Relaxed structures: YCu3P2

The amount of Zn in YCu3P2 was varied, by putting it in place of one Cu atom (7-fold site) in cells of 54, 24 and 12 atoms. In each cell the atoms and the lattice relaxed.

YCu3P2 (P-3m1), relaxed in PBEsol (our DFT code):
{"group": "P-3m1", "cell": {"a": 3.928, "c": 6.482}, "sites": [["Cu", "1b", 0, 0, 0.5], ["Cu", "2d", "1/3", "2/3", 0.3358], ["P", "2d", "1/3", "2/3", 0.7406], ["Y", "1a", 0, 0, 0]]}

YCu3P2 (P-3m1), relaxed in vdW-DF3-opt2 (Quantum ESPRESSO):
{"group": "P-3m1", "cell": {"a": 3.951, "c": 6.539}, "sites": [["Cu", "1b", 0, 0, 0.5], ["Cu", "2d", "1/3", "2/3", 0.3339], ["P", "2d", "1/3", "2/3", 0.7437], ["Y", "1a", 0, 0, 0]]}

YCu3P2 (P-3m1), relaxed in LDA (CP2K):
{"group": "P-3m1", "cell": {"a": 3.901, "c": 6.435}, "sites": [["Cu", "1b", 0, 0, 0.5], ["Cu", "2d", "1/3", "2/3", 0.337], ["P", "2d", "1/3", "2/3", 0.7424], ["Y", "1a", 0, 0, 0]]}

Zn substituting for Cu (7-fold site) in YCu3P2 (P-3m1), 3.7% Zn, relaxed in PBEsol (our DFT code):
{"group": "R3m", "cell": {"a": 11.801, "c": 19.484}, "sites": [["Cu", "3a", 0, 0, 0.3336], ["Cu", "3a", 0, 0, 0.6634], ["Cu", "9b", 0.1084, 0.5542, 0.7262], ["Cu", "9b", 0.1092, 0.2185, 0.7202], ["Cu", "9b", 0.1108, 0.2216, 0.3891], ["Cu", "9b", 0.2205, 0.441, 0.7767], ["Cu", "9b", 0.2206, 0.1103, 0.445], ["Cu", "9b", 0.2219, 0.111, 0.7768], ["Cu", "18c", 0.0013, 0.3335, 0.0016], ["P", "3a", 0, 0, 0.134], ["P", "3a", 0, 0, 0.4684], ["P", "3a", 0, 0, 0.8034], ["P", "9b", 0.2203, 0.4405, 0.641], ["P", "9b", 0.2217, 0.1109, 0.308], ["P", "9b", 0.2221, 0.4442, 0.3092], ["P", "18c", 0.0007, 0.334, 0.1357], ["Y", "9b", 0.1092, 0.5546, 0.5546], ["Y", "9b", 0.1104, 0.5552, 0.8894], ["Y", "9b", 0.1104, 0.2209, 0.5548], ["Zn", "3a", 0, 0, 0.0007]]}

Zn substituting for Cu (7-fold site) in YCu3P2 (P-3m1), 3.7% Zn, relaxed in HSE06 (our DFT code):
{"group": "R3m", "cell": {"a": 11.965, "c": 19.813}, "sites": [["Cu", "3a", 0, 0, 0.3337], ["Cu", "3a", 0, 0, 0.6576], ["Cu", "9b", 0.1054, 0.5527, 0.7288], ["Cu", "9b", 0.1055, 0.211, 0.7198], ["Cu", "9b", 0.1109, 0.2218, 0.3877], ["Cu", "9b", 0.2183, 0.1092, 0.4452], ["Cu", "9b", 0.2191, 0.4381, 0.7742], ["Cu", "9b", 0.2214, 0.4429, 0.4443], ["Cu", "18c", 0.0016, 0.3348, 0.6692], ["P", "3a", 0, 0, 0.134], ["P", "3a", 0, 0, 0.4706], ["P", "3a", 0, 0, 0.8046], ["P", "9b", 0.2214, 0.4427, 0.6394], ["P", "9b", 0.2219, 0.4437, 0.3079], ["P", "9b", 0.2221, 0.111, 0.3069], ["P", "18c", 0.0014, 0.334, 0.1371], ["Y", "9b", 0.1087, 0.5543, 0.5543], ["Y", "9b", 0.1107, 0.5553, 0.8895], ["Y", "9b", 0.1109, 0.2219, 0.5546], ["Zn", "3a", 0, 0, 0.0036]]}

Zn substituting for Cu (7-fold site) in YCu3P2 (P-3m1), 8.33% Zn, relaxed in PBEsol (our DFT code) (doubtful: the cells may differ in a second way, such as a distortion that only some of them made, so their differences needn't come from the stated change):
24
Lattice="-3.9234 -0.0938 -6.5483 3.9234 -0.0938 -6.5483 3.9234 -6.9133 -0.0989" pbc="T T T"
Zn 3.923 -4.782 -10.886
Cu 0 -0.813 -9.675
Cu 1.44 -3.234 -9.583
Cu 1.999 -5.793 -9.053
P 3.923 -4.67 -8.424
P -1.989 -1.22 -8.352
P 1.989 -1.22 -8.352
P 0 -4.698 -8.322
Cu 0 -2.39 -7.753
Y 3.923 -6.849 -6.727
Y 2.1 -3.635 -6.599
Y 5.747 -3.635 -6.599
P 0 -2.408 -5.179
P 1.985 -5.906 -4.976
P 5.862 -5.906 -4.976
P 3.923 -2.403 -4.918
Cu -1.893 -1.271 -4.547
Cu 1.893 -1.271 -4.547
Cu 3.923 -4.717 -4.388
Cu 0 -0.079 -3.286
Cu 2.483 -3.14 -3.035
Cu 1.924 -5.699 -2.504
Cu 0 -2.361 -2.37
Y 0 -0.009 -0.099

Zn substituting for Cu (7-fold site) in YCu3P2 (P-3m1), 8.33% Zn, relaxed in r2SCAN (our DFT code) (doubtful: the cells may differ in a second way, such as a distortion that only some of them made, so their differences needn't come from the stated change):
24
Lattice="-3.9667 -0.0755 -6.6469 3.9667 -0.0755 -6.6469 3.9667 -6.9671 -0.0802" pbc="T T T"
Zn 3.967 -4.771 -11.041
Cu 0 -0.893 -9.779
Cu 1.374 -3.189 -9.708
Cu 2.017 -5.798 -9.211
P 3.967 -4.696 -8.562
P 0 -4.723 -8.451
P -2.016 -1.205 -8.485
P 2.016 -1.205 -8.485
Cu 0 -2.396 -7.8
Y 3.967 -6.875 -6.818
Y 2.131 -3.649 -6.703
Y 5.802 -3.649 -6.703
P 0 -2.405 -5.271
P 1.996 -5.925 -5.059
P 5.938 -5.925 -5.059
P 3.967 -2.405 -4.999
Cu -1.904 -1.255 -4.595
Cu 1.904 -1.255 -4.595
Cu 3.967 -4.767 -4.434
Cu 0 -0.089 -3.272
Cu 2.593 -3.113 -3.061
Cu 1.95 -5.722 -2.564
Cu 0 -2.386 -2.356
Y 0 -0.005 -0.103

Zn substituting for Cu (7-fold site) in YCu3P2 (P-3m1), 8.33% Zn, relaxed in HSE06 (our DFT code) (doubtful: the cells may differ in a second way, such as a distortion that only some of them made, so their differences needn't come from the stated change):
24
Lattice="-3.9942 -0.0465 -6.6548 3.9942 -0.0465 -6.6548 3.9942 -6.9865 -0.0495" pbc="T T T"
Zn 3.994 -4.71 -10.994
Cu 0 -0.779 -9.797
Cu 1.421 -3.181 -9.74
Cu 2.036 -5.814 -9.164
P 3.994 -4.689 -8.494
P -2.024 -1.19 -8.45
P 2.024 -1.19 -8.45
P 0 -4.706 -8.428
Cu 0 -2.369 -7.849
Y 3.994 -6.875 -6.77
Y 2.13 -3.62 -6.69
Y 5.858 -3.62 -6.69
P 0 -2.375 -5.236
P 1.996 -5.896 -5.054
P 5.992 -5.896 -5.054
P 3.994 -2.383 -5.017
Cu -1.94 -1.219 -4.62
Cu 1.94 -1.219 -4.62
Cu 3.994 -4.76 -4.449
Cu 0 -0.087 -3.325
Cu 2.573 -3.134 -3.085
Cu 1.958 -5.768 -2.509
Cu 0 -2.397 -2.359
Y 0 -0.001 -0.107

Zn substituting for Cu (7-fold site) in YCu3P2 (P-3m1), 16.7% Zn, relaxed in PBEsol (our DFT code) (doubtful):
12
Lattice="3.9563 0 0 -1.9781 3.4262 0 0 0 13.1495" pbc="T T T"
P 1.978 1.142 1.593
Zn 0 2.284 2.248
Cu 0 0 3.516
Cu 1.978 1.142 4.619
P 0 2.284 4.819
Y 0 0 6.617
P 1.978 1.142 8.286
Cu 0 2.284 8.717
Cu 0 0 9.8
Cu 1.978 1.142 10.875
P 0 2.284 11.375
Y 0 0 13.007

Zn substituting for Cu (7-fold site) in YCu3P2 (P-3m1), 16.7% Zn, relaxed in vdW-DF3-opt2 (Quantum ESPRESSO):
12
Lattice="3.9761 0 0 -1.988 3.4434 0 0 0 13.3202" pbc="T T T"
P 1.988 1.148 1.579
Zn 0 2.296 2.288
Cu 0 0 3.593
Cu 1.988 1.148 4.73
P 0 2.296 4.897
Y 0 0 6.705
P 1.988 1.148 8.384
Cu 0 2.296 8.786
Cu 0 0 9.906
Cu 1.988 1.148 11.007
P 0 2.296 11.547
Y 0 0 13.159

Zn substituting for Cu (7-fold site) in YCu3P2 (P-3m1), 16.7% Zn, relaxed in r2SCAN (our DFT code):
12
Lattice="3.9642 0 0 -1.9821 3.4331 0 0 0 13.5943" pbc="T T T"
P 1.982 1.144 1.595
Zn 0 2.289 2.342
Cu 0 0 3.775
Cu 1.982 1.144 4.873
P 0 2.289 4.969
Y 0 0 6.86
P 1.982 1.144 8.588
Cu 0 2.289 8.951
Cu 0 0 10.071
Cu 1.982 1.144 11.185
P 0 2.289 11.764
Y 0 0 13.39

Zn substituting for Cu (7-fold site) in YCu3P2 (P-3m1), 16.7% Zn, relaxed in HSE06 (our DFT code):
12
Lattice="3.9984 0 0 -1.9992 3.4627 0 0 0 13.4835" pbc="T T T"
P 1.999 1.154 1.598
Zn 0 2.308 2.316
Cu 0 0 3.681
Cu 1.999 1.154 4.798
P 0 2.308 4.952
Y 0 0 6.796
P 1.999 1.154 8.479
Cu 0 2.308 8.89
Cu 0 0 10.011
Cu 1.999 1.154 11.124
P 0 2.308 11.694
Y 0 0 13.303

Zn substituting for Cu (7-fold site) in YCu3P2 (P-3m1), 16.7% Zn, relaxed in LDA (CP2K):
12
Lattice="3.9288 0 0 -1.9644 3.4025 0 0 0 13.0471" pbc="T T T"
P 1.964 1.134 1.573
Zn 0 2.268 2.242
Cu 0 0 3.477
Cu 1.964 1.134 4.585
P 0 2.268 4.792
Y 0 0 6.563
P 1.964 1.134 8.21
Cu 0 2.268 8.651
Cu 0 0 9.722
Cu 1.964 1.134 10.783
P 0 2.268 11.299
Y 0 0 12.91
